Relaxed structures: InBAsSb

In InBAsSb, every Sb atom was replaced by N or Bi. Each began in the structure of InBAsSb, and the atoms and the lattice relaxed within its symmetry.

InBAsSb (R3m), unstable to distortion according to a learned potential, relaxed in PBE+D3(BJ) (VASP):
{"group": "R3m", "cell": {"a": 3.309, "c": 26.471}, "sites": [["As", "3a", 0, 0, 0.8621], ["B", "3a", 0, 0, 0.5036], ["In", "3a", 0, 0, 0.9684], ["Sb", "3a", 0, 0, 0.416]]}

InBAsSb (R3m), unstable to distortion according to a learned potential, relaxed in r2SCAN+D3(BJ) (VASP):
{"group": "R3m", "cell": {"a": 3.291, "c": 27.221}, "sites": [["As", "3a", 0, 0, 0.8625], ["B", "3a", 0, 0, 0.5039], ["In", "3a", 0, 0, 0.9644], ["Sb", "3a", 0, 0, 0.4192]]}

InBAsN (R3m), relaxed in PBE+D3(BJ) (VASP):
{"group": "R3m", "cell": {"a": 3.462, "c": 17.251}, "sites": [["As", "3a", 0, 0, 0.8605], ["B", "3a", 0, 0, 0.4828], ["In", "3a", 0, 0, 0.0117], ["N", "3a", 0, 0, 0.3949]]}

InBAsBi (R3m), unstable to distortion according to a learned potential, relaxed in r2SCAN+D3(BJ) (VASP):
{"group": "R3m", "cell": {"a": 3.344, "c": 27.296}, "sites": [["As", "3a", 0, 0, 0.8626], ["B", "3a", 0, 0, 0.5062], ["Bi", "3a", 0, 0, 0.4164], ["In", "3a", 0, 0, 0.9648]]}
